Relaxed structures: Ta4AuSiC2

In Ta4AuSiC2, every Ta atom was replaced by Ti, V or Hf. Each began in the structure of Ta4AuSiC2, and the atoms and the lattice relaxed within its symmetry.

Ta4AuSiC2 (P-6m2), relaxed in LDA (VASP):
{"group": "P-6m2", "cell": {"a": 3.158, "c": 12.847}, "sites": [["Au", "1e", "2/3", "1/3", 0], ["C", "2h", "1/3", "2/3", 0.259], ["Si", "1b", 0, 0, 0.5], ["Ta", "2g", 0, 0, 0.1699], ["Ta", "2i", "2/3", "1/3", 0.3523]]}

Ta4AuSiC2 (P-6m2), relaxed in mBEEF (VASP):
{"group": "P-6m2", "cell": {"a": 3.172, "c": 12.791}, "sites": [["Au", "1e", "2/3", "1/3", 0], ["C", "2h", "1/3", "2/3", 0.2594], ["Si", "1b", 0, 0, 0.5], ["Ta", "2g", 0, 0, 0.1711], ["Ta", "2i", "2/3", "1/3", 0.3528]]}

Ti4AuSiC2 (P-6m2), relaxed in PBEsol (our DFT code):
{"group": "P-6m2", "cell": {"a": 3.026, "c": 13.169}, "sites": [["Au", "1e", "2/3", "1/3", 0], ["C", "2h", "1/3", "2/3", 0.257], ["Si", "1b", 0, 0, 0.5], ["Ti", "2g", 0, 0, 0.1701], ["Ti", "2i", "2/3", "1/3", 0.3464]]}

Ti4AuSiC2 (P-6m2), relaxed in LDA (VASP):
{"group": "P-6m2", "cell": {"a": 3.005, "c": 13.069}, "sites": [["Au", "1e", "2/3", "1/3", 0], ["C", "2h", "1/3", "2/3", 0.2568], ["Si", "1b", 0, 0, 0.5], ["Ti", "2g", 0, 0, 0.1696], ["Ti", "2i", "2/3", "1/3", 0.3463]]}

Ti4AuSiC2 (P-6m2), relaxed in r2SCAN+SOC (our DFT code):
{"group": "P-6m2", "cell": {"a": 3.055, "c": 13.193}, "sites": [["Au", "1e", "2/3", "1/3", 0], ["C", "2h", "1/3", "2/3", 0.2565], ["Si", "1b", 0, 0, 0.5], ["Ti", "2g", 0, 0, 0.1693], ["Ti", "2i", "2/3", "1/3", 0.3464]]}

Ti4AuSiC2 (P-6m2), relaxed in HISS (our DFT code):
{"group": "P-6m2", "cell": {"a": 3.021, "c": 13.201}, "sites": [["Au", "1e", "2/3", "1/3", 0], ["C", "2h", "1/3", "2/3", 0.2581], ["Si", "1b", 0, 0, 0.5], ["Ti", "2g", 0, 0, 0.172], ["Ti", "2i", "2/3", "1/3", 0.3478]]}

Ti4AuSiC2 (P-6m2), relaxed in HSE06 (our DFT code):
{"group": "P-6m2", "cell": {"a": 3.034, "c": 13.23}, "sites": [["Au", "1e", "2/3", "1/3", 0], ["C", "2h", "1/3", "2/3", 0.2578], ["Si", "1b", 0, 0, 0.5], ["Ti", "2g", 0, 0, 0.1716], ["Ti", "2i", "2/3", "1/3", 0.3473]]}

V4AuSiC2 (P-6m2), relaxed in LDA (VASP):
{"group": "P-6m2", "cell": {"a": 2.902, "c": 12.49}, "sites": [["Au", "1e", "2/3", "1/3", 0], ["C", "2h", "1/3", "2/3", 0.2603], ["Si", "1b", 0, 0, 0.5], ["V", "2g", 0, 0, 0.1768], ["V", "2i", "2/3", "1/3", 0.3482]]}

V4AuSiC2 (P-6m2), relaxed in HISS (our DFT code):
{"group": "P-6m2", "cell": {"a": 2.944, "c": 12.271}, "sites": [["Au", "1e", "2/3", "1/3", 0], ["C", "2h", "1/3", "2/3", 0.2629], ["Si", "1b", 0, 0, 0.5], ["V", "2g", 0, 0, 0.1831], ["V", "2i", "2/3", "1/3", 0.3519]]}

V4AuSiC2 (P-6m2), relaxed in HSE06 (our DFT code):
{"group": "P-6m2", "cell": {"a": 2.955, "c": 12.34}, "sites": [["Au", "1e", "2/3", "1/3", 0], ["C", "2h", "1/3", "2/3", 0.2626], ["Si", "1b", 0, 0, 0.5], ["V", "2g", 0, 0, 0.1818], ["V", "2i", "2/3", "1/3", 0.351]]}

Hf4AuSiC2 (P-6m2), relaxed in PBEsol (our DFT code):
{"group": "P-6m2", "cell": {"a": 3.25, "c": 13.632}, "sites": [["Au", "1e", "2/3", "1/3", 0], ["C", "2h", "1/3", "2/3", 0.256], ["Hf", "2g", 0, 0, 0.1628], ["Hf", "2i", "2/3", "1/3", 0.3486], ["Si", "1b", 0, 0, 0.5]]}

Hf4AuSiC2 (P-6m2), relaxed in LDA (VASP):
{"group": "P-6m2", "cell": {"a": 3.227, "c": 13.533}, "sites": [["Au", "1e", "2/3", "1/3", 0], ["C", "2h", "1/3", "2/3", 0.2553], ["Hf", "2g", 0, 0, 0.162], ["Hf", "2i", "2/3", "1/3", 0.3478], ["Si", "1b", 0, 0, 0.5]]}

Hf4AuSiC2 (P-6m2), relaxed in mBEEF (VASP):
{"group": "P-6m2", "cell": {"a": 3.25, "c": 13.575}, "sites": [["Au", "1e", "2/3", "1/3", 0], ["C", "2h", "1/3", "2/3", 0.2557], ["Hf", "2g", 0, 0, 0.1624], ["Hf", "2i", "2/3", "1/3", 0.3479], ["Si", "1b", 0, 0, 0.5]]}

Hf4AuSiC2 (P-6m2), relaxed in r2SCAN+SOC (our DFT code):
{"group": "P-6m2", "cell": {"a": 3.28, "c": 13.626}, "sites": [["Au", "1e", "2/3", "1/3", 0], ["C", "2h", "1/3", "2/3", 0.2562], ["Hf", "2g", 0, 0, 0.1622], ["Hf", "2i", "2/3", "1/3", 0.349], ["Si", "1b", 0, 0, 0.5]]}

Hf4AuSiC2 (P-6m2), relaxed in HISS (our DFT code):
{"group": "P-6m2", "cell": {"a": 3.271, "c": 13.716}, "sites": [["Au", "1e", "2/3", "1/3", 0], ["C", "2h", "1/3", "2/3", 0.2577], ["Hf", "2g", 0, 0, 0.1645], ["Hf", "2i", "2/3", "1/3", 0.3496], ["Si", "1b", 0, 0, 0.5]]}

Hf4AuSiC2 (P-6m2), relaxed in HSE06 (our DFT code):
{"group": "P-6m2", "cell": {"a": 3.279, "c": 13.721}, "sites": [["Au", "1e", "2/3", "1/3", 0], ["C", "2h", "1/3", "2/3", 0.2571], ["Hf", "2g", 0, 0, 0.1638], ["Hf", "2i", "2/3", "1/3", 0.3491], ["Si", "1b", 0, 0, 0.5]]}

Hf4AuSiC2 (P-6m2), held on the lattice of Ta4AuSiC2, relaxed in r2SCAN (our DFT code):
{"group": "P-6m2", "cell": {"a": 3.202, "c": 12.859}, "sites": [["Au", "1e", "2/3", "1/3", 0], ["C", "2h", "1/3", "2/3", 0.2566], ["Hf", "2g", 0, 0, 0.1603], ["Hf", "2i", "2/3", "1/3", 0.3523], ["Si", "1b", 0, 0, 0.5]]}

Hf4AuSiC2 (P-6m2), held on the lattice of Ta4AuSiC2, relaxed in PBEsol (our DFT code):
{"group": "P-6m2", "cell": {"a": 3.167, "c": 12.928}, "sites": [["Au", "1e", "2/3", "1/3", 0], ["C", "2h", "1/3", "2/3", 0.2562], ["Hf", "2g", 0, 0, 0.1607], ["Hf", "2i", "2/3", "1/3", 0.3516], ["Si", "1b", 0, 0, 0.5]]}

Hf4AuSiC2 (P-6m2), held on the lattice of Ta4AuSiC2, relaxed in LDA (VASP):
{"group": "P-6m2", "cell": {"a": 3.156, "c": 12.856}, "sites": [["Au", "1e", "2/3", "1/3", 0], ["C", "2h", "1/3", "2/3", 0.2556], ["Hf", "2g", 0, 0, 0.16], ["Hf", "2i", "2/3", "1/3", 0.3509], ["Si", "1b", 0, 0, 0.5]]}

Hf4AuSiC2 (P-6m2), held on the lattice of Ta4AuSiC2, relaxed in r2SCAN+SOC (our DFT code):
{"group": "P-6m2", "cell": {"a": 3.199, "c": 12.848}, "sites": [["Au", "1e", "2/3", "1/3", 0], ["C", "2h", "1/3", "2/3", 0.2563], ["Hf", "2g", 0, 0, 0.1598], ["Hf", "2i", "2/3", "1/3", 0.3521], ["Si", "1b", 0, 0, 0.5]]}

Hf4AuSiC2 (P-6m2), held on the lattice of Ta4AuSiC2, relaxed in HISS (our DFT code):
{"group": "P-6m2", "cell": {"a": 3.177, "c": 12.887}, "sites": [["Au", "1e", "2/3", "1/3", 0], ["C", "2h", "1/3", "2/3", 0.2572], ["Hf", "2g", 0, 0, 0.161], ["Hf", "2i", "2/3", "1/3", 0.3522], ["Si", "1b", 0, 0, 0.5]]}

Hf4AuSiC2 (P-6m2), held on the lattice of Ta4AuSiC2, relaxed in HSE06 (our DFT code):
{"group": "P-6m2", "cell": {"a": 3.189, "c": 12.906}, "sites": [["Au", "1e", "2/3", "1/3", 0], ["C", "2h", "1/3", "2/3", 0.2569], ["Hf", "2g", 0, 0, 0.1608], ["Hf", "2i", "2/3", "1/3", 0.3519], ["Si", "1b", 0, 0, 0.5]]}
